Relaxed structures from a DFT study of InGaZnO4 (R3m) with Ti on 6.25% of the Ga sites (7.7×10²⁰ cm⁻³); crystal with Ga and Zn in separate layers, periodic array of neutral dopants, at the undoped r2SCAN lattice

They can include metastable forms, forms that only their symmetry keeps from distorting, and reference structures, such as a clean host or a free molecule. Many lattices were held, and may come from another functional.

A doped cell (15 Ga, 16 In, 64 O, 1 Ti and 16 Zn atoms), relaxed in r2SCAN on the undoped crystal's lattice:
112
Lattice="-6.6213 3.8228 8.5883 6.6213 3.8228 8.5883 0 7.6456 -8.5883" pbc="T T T"
O -0.039 7.623 -6.065
O -0.02 3.837 -4.116
O -1.655 6.69 -4.103
O 1.633 6.7 -4.116
O -3.309 9.533 -4.116
O -0.002 9.533 -4.116
O 3.305 9.554 -4.121
In 0.01 7.652 -2.988
O 0.001 5.734 -1.973
O -1.655 8.602 -1.973
O 1.67 8.61 -1.968
Zn -3.312 5.733 0.001
Zn 0.001 5.733 0.001
Zn -1.655 8.603 0.001
Zn 1.664 8.606 -0.001
O -1.655 4.77 0.549
O -3.318 7.65 0.549
O 0.007 7.65 0.549
O 0.001 1.887 0.571
O 1.658 4.777 0.551
O 3.332 7.657 0.571
O -4.986 10.526 0.571
O -1.655 10.516 0.551
O 1.676 10.526 0.571
O 4.966 10.513 0.558
Ga 0.004 1.936 2.531
O -1.655 2.872 2.507
O 1.656 2.87 2.507
Ga -1.655 4.785 2.526
Ga 1.653 4.78 2.522
O -3.309 5.735 2.501
O -0.002 5.735 2.501
O 3.309 5.733 2.507
Ga -3.305 7.642 2.526
Ga -0.006 7.642 2.526
Ga 3.291 7.63 2.531
O -4.962 8.599 2.507
O -1.655 8.599 2.501
O 1.651 8.599 2.507
O 4.966 8.646 2.523
Ga -4.943 10.503 2.531
Ga -1.655 10.51 2.522
Ga 1.632 10.503 2.531
Ti 4.966 10.513 2.534
O 3.35 11.446 2.523
O -3.308 11.468 2.507
O -0.002 11.468 2.507
O -4.962 4.781 4.474
O -1.655 4.775 4.48
O 1.652 4.781 4.474
O 4.966 4.785 4.467
O -3.314 7.647 4.48
O 0.003 7.647 4.48
O 3.331 7.66 4.472
O -1.655 10.508 4.474
O 1.677 10.523 4.472
O 0.006 13.376 4.467
In 1.656 2.866 5.538
In 3.311 5.734 5.538
In -3.311 11.469 5.538
In 0 11.469 5.538
In -1.655 2.868 5.551
In -3.311 5.734 5.554
In 0 5.734 5.554
In -4.966 8.601 5.551
In -1.655 8.602 5.554
In 1.655 8.601 5.551
In 4.966 8.589 5.6
In 3.3 11.474 5.6
O -3.316 3.813 6.606
O 0.006 3.813 6.606
O 3.317 3.819 6.589
O -4.977 6.69 6.606
O -1.655 6.69 6.608
O 1.666 6.69 6.606
O 4.966 6.673 6.62
O -3.316 9.567 6.606
O 0.005 9.567 6.606
O 3.31 9.557 6.615
O -1.655 12.432 6.589
O 1.641 12.432 6.62
Zn 3.298 3.83 8.53
Zn -1.655 12.409 8.53
Zn -3.311 3.822 8.573
Zn 0.001 3.822 8.573
Zn -4.967 6.69 8.573
Zn -1.655 6.69 8.574
Zn 1.656 6.69 8.573
Zn 4.966 6.68 8.587
Zn -3.311 9.558 8.573
Zn 0 9.558 8.573
Zn 1.647 12.429 8.587
O -3.314 5.733 9.136
O 0.003 5.733 9.136
O -1.655 8.605 9.136
O 1.653 8.6 9.139
O 3.309 5.71 9.159
O -0.022 11.48 9.159
Ga -3.309 5.735 11.104
Ga -0.002 5.735 11.104
Ga 3.307 5.759 11.119
O -1.655 6.69 11.093
O 1.655 6.692 11.095
Ga -1.655 8.599 11.104
Ga 1.658 8.603 11.11
O 0.002 9.555 11.095
Ga 0.02 11.453 11.119
In -1.655 6.69 14.104
In 1.655 6.689 14.126
In -0.001 9.557 14.126
O -0.007 7.642 15.177
Zn 0.013 7.653 17.118
